Computed properties of LaAl6 (Pm-3m)

LaAl6 was built from LaB6 (Pm-3m) by replacing B by Al.

How was it computed?
Our DFT code relaxed the cell in r2SCAN, with our DFT code's soft PAW datasets, plane waves to 500 eV, Gaussian smearing of 0.1 eV. A copy was also relaxed with PBEsol (our DFT code) and the machine-learned potential MACE-MPA-0.

Computing times, on virtual CPUs of a shared Intel Xeon (Granite Rapids) server
Method | k-points | One run
r2SCAN (our DFT code) | 7×7×7 | 27 s on 1 CPU
r2SCAN (VASP) | 7×7×7 | not given
PBEsol (our DFT code) | 7×7×7 | 16 s on 1 CPU
MS2 (VASP) | 7×7×7 | not given
MACE-MPA-0 | n/a | under 1 s on 1 CPU
One run is the wall time to compute the 7-atom cell from scratch, at fixed geometry with those k-points, plus any analysis of its bands, orbitals and charges, which differs between methods.

A machine-learned potential finds that this structure, once disturbed, distorts and gains at least 635 meV per atom. The density of states is a broadened average over interpolated bands, and can be 20% or more from the value at the Fermi level itself. A review of the runs doubts the density of states from r2SCAN (our DFT code), PBEsol (our DFT code) and MS2 (VASP), as the average over energy may be far from the value at the Fermi level itself, and can even change the other way.

What does the calculation predict?
Formation energy (eV/atom): r2SCAN gives 0.482, PBEsol gives 0.609, MACE-MPA-0 gives 0.601
Volume per atom (Å³): r2SCAN gives 31.36, PBEsol gives 31.23, MACE-MPA-0 gives 31.38
Density of states at E_F (states/eV per atom): r2SCAN gives 0.90, PBEsol gives 1.01
Highest phonon at Γ (cm⁻¹): PBEsol gives 586, MACE-MPA-0 gives 466

It has no band gap in r2SCAN, and the states at the Fermi level are mainly La f. Local-orbital LDA in the program CP2K disagrees on the density of states at E_F, giving 0.46 states/eV per atom.

What is known of its stability?
At 0 K, PBEsol finds it unstable against strain. In r2SCAN it is unstable against its elements.

Where are the atoms?
The crystal is cubic (Pm-3m). Its primitive cell in JSON:
{"lattice_angstrom": [[6.0326, 0.0, 0.0], [0.0, 6.0326, 0.0], [0.0, 0.0, 6.0326]], "species": ["Al", "Al", "Al", "Al", "Al", "Al", "La"], "fractional": [[0.8022, 0.5, 0.5], [0.1978, 0.5, 0.5], [0.5, 0.5, 0.8022], [0.5, 0.5, 0.1978], [0.5, 0.1978, 0.5], [0.5, 0.8022, 0.5], [0.0, 0.0, 0.0]]}